Relaxed structures: AuCuSn2

In AuCuSn2, every Au atom was replaced by Ni or Ag. Each began in the structure of AuCuSn2, and the atoms and the lattice relaxed within its symmetry.

AuCuSn2 (P-3m1), relaxed in PBEsol (Quantum ESPRESSO):
{"group": "P-3m1", "cell": {"a": 4.229, "c": 5.233}, "sites": [["Au", "1a", 0, 0, 0], ["Cu", "1b", 0, 0, 0.5], ["Sn", "2d", "1/3", "2/3", 0.2722]]}

AuCuSn2 (P-3m1), relaxed in revPBE (SIESTA):
{"group": "P-3m1", "cell": {"a": 4.363, "c": 5.383}, "sites": [["Au", "1a", 0, 0, 0], ["Cu", "1b", 0, 0, 0.5], ["Sn", "2d", "1/3", "2/3", 0.2712]]}

NiCuSn2 (P-3m1), relaxed in PBEsol (Quantum ESPRESSO):
{"group": "P-3m1", "cell": {"a": 3.996, "c": 5.042}, "sites": [["Cu", "1b", 0, 0, 0.5], ["Ni", "1a", 0, 0, 0], ["Sn", "2d", "1/3", "2/3", 0.2348]]}

NiCuSn2 (P-3m1), relaxed in revPBE (SIESTA):
{"group": "P-3m1", "cell": {"a": 4.116, "c": 5.152}, "sites": [["Cu", "1b", 0, 0, 0.5], ["Ni", "1a", 0, 0, 0], ["Sn", "2d", "1/3", "2/3", 0.2324]]}

AgCuSn2 (P-3m1), relaxed in PBEsol (Quantum ESPRESSO):
{"group": "P-3m1", "cell": {"a": 4.203, "c": 5.299}, "sites": [["Ag", "1a", 0, 0, 0], ["Cu", "1b", 0, 0, 0.5], ["Sn", "2d", "1/3", "2/3", 0.2843]]}

AgCuSn2 (P-3m1), relaxed in revPBE (SIESTA):
{"group": "P-3m1", "cell": {"a": 4.349, "c": 5.501}, "sites": [["Ag", "1a", 0, 0, 0], ["Cu", "1b", 0, 0, 0.5], ["Sn", "2d", "1/3", "2/3", 0.2869]]}

NiCuSn2 (P-3m1), held on the lattice of AuCuSn2, relaxed in PBEsol (Quantum ESPRESSO):
{"group": "P-3m1", "cell": {"a": 4.229, "c": 5.233}, "sites": [["Cu", "1b", 0, 0, 0.5], ["Ni", "1a", 0, 0, 0], ["Sn", "2d", "1/3", "2/3", 0.2259]]}

NiCuSn2 (P-3m1), held on the lattice of AuCuSn2, relaxed in PBE (GPAW):
{"group": "P-3m1", "cell": {"a": 4.305, "c": 5.349}, "sites": [["Cu", "1b", 0, 0, 0.5], ["Ni", "1a", 0, 0, 0], ["Sn", "2d", "1/3", "2/3", 0.2209]]}

NiCuSn2 (P-3m1), held on the lattice of AuCuSn2, relaxed in revPBE (SIESTA):
{"group": "P-3m1", "cell": {"a": 4.363, "c": 5.382}, "sites": [["Cu", "1b", 0, 0, 0.5], ["Ni", "1a", 0, 0, 0], ["Sn", "2d", "1/3", "2/3", 0.2216]]}
